Relaxed structures: Mg4ZnO5

In Mg4ZnO5, one Zn atom in 4 was replaced by Li, Ga or Au. All runs used one cell of 40 atoms, in which the atoms and the lattice relaxed.

Li substituting for Zn in Mg4ZnO5 (R-3m), 1 in 4, relaxed in PBEsol (VASP):
{"group": "R-3m", "cell": {"a": 5.955, "c": 36.473}, "sites": [["Li", "3b", 0, 0, 0.5], ["Mg", "6c", 0, 0, 0.0998], ["Mg", "6c", 0, 0, 0.2999], ["Mg", "18h", 0.0002, 0.5001, 0.6999], ["Mg", "18h", 0.0026, 0.5013, 0.1002], ["O", "3a", 0, 0, 0], ["O", "6c", 0, 0, 0.2011], ["O", "6c", 0, 0, 0.4001], ["O", "9e", 0, 0.5, 0], ["O", "18h", 0.0005, 0.5003, 0.3998], ["O", "18h", 0.0047, 0.5023, 0.7993], ["Zn", "9d", 0, 0.5, 0.5]]}

Ga substituting for Zn in Mg4ZnO5 (R-3m), 1 in 4, spin-polarized, relaxed in PBEsol (VASP):
{"group": "R-3m", "cell": {"a": 6.0, "c": 36.719}, "sites": [["Ga", "3b", 0, 0, 0.5], ["Mg", "6c", 0, 0, 0.0991], ["Mg", "6c", 0, 0, 0.3004], ["Mg", "18h", 0.0001, 0.5001, 0.3003], ["Mg", "18h", 0.0016, 0.5008, 0.9009], ["O", "3a", 0, 0, 0], ["O", "6c", 0, 0, 0.2015], ["O", "6c", 0, 0, 0.3995], ["O", "9e", 0, 0.5, 0], ["O", "18h", 0, 0.5, 0.6006], ["O", "18h", 0.0026, 0.5013, 0.2014], ["Zn", "9d", 0, 0.5, 0.5]]}

Au substituting for Zn in Mg4ZnO5 (R-3m), 1 in 4, spin-polarized, relaxed in PBEsol (VASP):
{"group": "C2/m", "cell": {"a": 10.489, "b": 5.969, "c": 12.686, "beta": 103.65}, "sites": [["Au", "2a", 0, 0, 0], ["Mg", "4i", 0.0839, 0.5, 0.7913], ["Mg", "4i", 0.0879, 0, 0.7955], ["Mg", "4i", 0.1953, 0.5, 0.5982], ["Mg", "4i", 0.1953, 0, 0.5983], ["Mg", "8j", 0.0551, 0.2492, 0.4018], ["Mg", "8j", 0.165, 0.2479, 0.2034], ["O", "2c", 0, 0, 0.5], ["O", "2d", 0, 0.5, 0.5], ["O", "4f", 0.25, 0.25, 0.5], ["O", "4i", 0.1093, 0, 0.3024], ["O", "4i", 0.1103, 0.5, 0.3034], ["O", "4i", 0.216, 0.5, 0.104], ["O", "4i", 0.2349, 0, 0.1143], ["O", "8j", 0.03, 0.2581, 0.8883], ["O", "8j", 0.1401, 0.2479, 0.6958], ["Zn", "2b", 0, 0.5, 0], ["Zn", "4e", 0.25, 0.25, 0]]}
